Relaxed structures: Bi4S3Te3

A uniaxial stress strained a sheet of Bi4S3Te3 in its plane, at right angles to a shortest lattice vector. Positive strain is tensile. The atoms and the rest of the lattice relaxed, so that the only stress is the imposed one.

A sheet of Bi4S3Te3, relaxed in PBEsol (GPAW):
10
Lattice="7.1817 0 0 0 4.1576 0 0 0 20.2453" pbc="T T F"
S 1.198 2.079 6.495
S 4.833 0 6.642
Bi 2.357 0 7.856
Bi 6.078 2.079 7.944
S 0.029 0 9.802
Te 3.599 2.079 9.9
Bi 1.064 2.079 11.674
Bi 4.843 0 11.938
Te 2.308 0 13.49
Te 6.009 2.079 13.767

A sheet of Bi4S3Te3, +1% uniaxial strain in its plane, at right angles to a shortest lattice vector, relaxed in PBEsol (GPAW):
10
Lattice="7.2532 0 0 0 4.1478 0 0 0 20.2453" pbc="T T F"
S 1.187 2.074 6.511
S 4.864 0 6.658
Bi 2.362 0 7.862
Bi 6.122 2.074 7.951
S 0.034 0 9.808
Te 3.632 2.074 9.895
Bi 1.091 2.074 11.671
Bi 4.899 0 11.925
Te 2.358 0 13.482
Te 6.091 2.074 13.744

A sheet of Bi4S3Te3, +2% uniaxial strain in its plane, at right angles to a shortest lattice vector, relaxed in PBEsol (GPAW):
10
Lattice="7.325 0 0 0 4.1381 0 0 0 20.2453" pbc="T T F"
S 1.176 2.069 6.527
S 4.897 0 6.674
Bi 2.365 0 7.869
Bi 6.165 2.069 7.956
S 0.042 0 9.811
Te 3.666 2.069 9.891
Bi 1.118 2.069 11.667
Bi 4.953 0 11.915
Te 2.406 0 13.474
Te 6.175 2.069 13.723

A sheet of Bi4S3Te3, +3% uniaxial strain in its plane, at right angles to a shortest lattice vector, relaxed in PBEsol (GPAW):
10
Lattice="7.3968 0 0 0 4.1286 0 0 0 20.2453" pbc="T T F"
S 1.166 2.064 6.543
S 4.933 0 6.689
Bi 2.364 0 7.88
Bi 6.207 2.064 7.957
S 0.058 0 9.811
Te 3.701 2.064 9.888
Bi 1.144 2.064 11.659
Bi 5.005 0 11.91
Te 2.452 0 13.466
Te 6.257 2.064 13.704

A sheet of Bi4S3Te3, +3% uniaxial strain in its plane, at right angles to a shortest lattice vector, other dimensions held, relaxed in PBEsol (GPAW):
10
Lattice="7.3968 0 0 0 4.1575 0 0 0 20.2453" pbc="T T F"
S 1.177 2.079 6.559
S 4.943 0 6.704
Bi 2.374 0 7.884
Bi 6.215 2.079 7.964
S 0.054 0 9.814
Te 3.7 2.079 9.887
Bi 1.139 2.079 11.656
Bi 5 0 11.899
Te 2.442 0 13.453
Te 6.243 2.079 13.688
